MoSn5 (I4/mcm)

The starting structure is a calculated one from the Alexandria database (agm005546568).

r2SCAN: meta-GGA DFT (our DFT code), gave the structure
PBEsol: plane-wave DFT (our DFT code), relaxed for itself
PET-OMat-S: machine-learned potential, relaxed for itself

Computing times, on virtual CPUs of a shared AMD EPYC server
Method | k-points | One run
r2SCAN (our DFT code) | 6×6×6 | 94 s on 1 CPU
r2SCAN (VASP) | 6×6×6 | not given
PBEsol (our DFT code) | 6×6×6 | 54 s on 1 CPU
HSE06 (our DFT code) | 6×6×6 | 84 s on 12 CPUs
HSEsol (our DFT code) | 6×6×6 | 58 s on 12 CPUs
PET-OMat-S | n/a | under 1 s on 1 CPU
One run is the wall time to compute the 12-atom cell from scratch, at fixed geometry with those k-points, plus any analysis of its bands, orbitals and charges, which differs between methods.

The density of states is a broadened average over interpolated bands, and can be 20% or more from the value at the Fermi level itself.

The crystal is tetragonal (I4/mcm). Its primitive cell in POSCAR format:
MoSn5
1.0
-3.5904 3.5904 5.5261
3.5904 -3.5904 5.5261
3.5904 3.5904 -5.5261
Mo Sn
2 10
Direct
0.25 0.25 0
0.75 0.75 0
0 0 0
0.5 0.5 0
0.7928 0.2928 0.7971
0.2072 0.7072 0.2029
0.2928 0.4957 0.5
0.7072 0.5043 0.5
0.4957 0.9957 0.2029
0.5043 0.0043 0.7971
0.9957 0.7928 0.5
0.0043 0.2072 0.5

At 0 K, PBEsol finds no imaginary vibration at the zone centre. In r2SCAN it is unstable against its elements.

Property | r2SCAN | PBEsol | PET-OMat-S
Formation energy (eV/atom) | 0.094 | −0.041 | 0.040
Volume per atom (Å³) | 23.75 | 23.25 | 24.43
Bulk modulus (GPa) | n/a | 83 | 74
Density of states within 0.4 eV of E_F (states/eV per atom) | 0.24 | 0.28 | n/a
Shear modulus (GPa) | n/a | 48 | 38
Debye temperature from elasticity (K) | n/a | 281 | 251
Highest phonon at Γ (cm⁻¹) | n/a | 233 | 221

It has no band gap in r2SCAN, and the states at the Fermi level are mainly Sn p, Mo d and Sn s. It has none in HSE06 or HSEsol either.